Crystal record: Fe3GaGe2 (P6/mmm)

The starting structure is a calculated one, made by putting other elements into a structure from the Materials Project or the Crystallography Open Database and relaxing it with the learned potential PET-OMat.

How was it computed?
We optimised the atoms and lattice with plane-wave PBEsol in VASP, keeping the symmetry. We then ran rMS-RPBEl (VASP) on the result. For comparison we relaxed it with the machine-learned potential PET-OMat-S.

Computing times, on virtual CPUs of a shared Intel Xeon server
Method | k-points | One run
PBEsol (VASP) | 9×9×10 | not given
rMS-RPBEl (VASP) | 9×9×10 | not given
r2SCAN (GPAW) | 9×9×10 | 4.4 min on 8 CPUs
PET-OMat-S | n/a | under 1 s on 1 CPU
PBEsol+DMFT (w2dynamics) | 14×14×14 | not given
One run is the wall time to compute the 6-atom cell from scratch, at fixed geometry with those k-points, plus any analysis of its bands, orbitals and charges, which differs between methods. DMFT's k-points and times are for primitive cells, which can have fewer atoms, and one run covers its bands and all the iterations of its loop.

The anisotropy is the energy with the spins across an axis, as a mean over such directions, less that with them along it. Here that axis is the crystal's main axis of symmetry. It is the spin-orbit part alone, with no dipolar or shape energy, for a perfectly ordered crystal at 0 K, from the magnetic force theorem on a finer k-mesh than the one listed (in the first method, 15×15×16). In tests on 17 metals, PBEsol gave the measured sign for 16, but came within a factor of two for only 10. rMS-RPBEl is a regularised meta-GGA “made simple”, meant for molecules on metals. Bulk Fe3GaGe2 was computed with parallel spins. At its relaxed geometry under PBEsol, the lower of two antiparallel starts ends within 15 meV per magnetic atom, so the true order is left open.

Where are the atoms?
Hexagonal, P6/mmm (No. 191), with a = 4.942 Å, c = 3.939 Å
Fe 3f (0, 1/2, 0)
Ga 1a (0, 0, 0)
Ge 2d (1/3, 2/3, 1/2)

What does the calculation predict?
Property | Method and value
Formation energy (eV/atom) | PBEsol gives −0.237, PET-OMat-S gives −0.182
Spin moment per atom (μB) | PBEsol gives 0.71, rMS-RPBEl gives 0.80
Volume per atom (Å³) | PBEsol gives 13.88, PET-OMat-S gives 14.48
Magnetocrystalline anisotropy (positive for an easy axis), in meV/atom | PBEsol gives 0.081

It has no band gap in PBEsol, and the states at the Fermi level are mainly Fe d. Dynamical mean-field theory (PBEsol+DMFT in w2dynamics; U = 6.6 eV and J = 0.82 eV on Fe d) describes the paramagnet at 600 K. Such results depend on U and J. The paramagnet is a metal whose quasiparticles are damped, so its mass enhancement is rough. It has a mass enhancement of 2.8 and unscreened d moments of up to 1.1 μB.

What is known of its stability?
At 0 K, PET-OMat-S finds no imaginary vibration in a supercell of 48 atoms.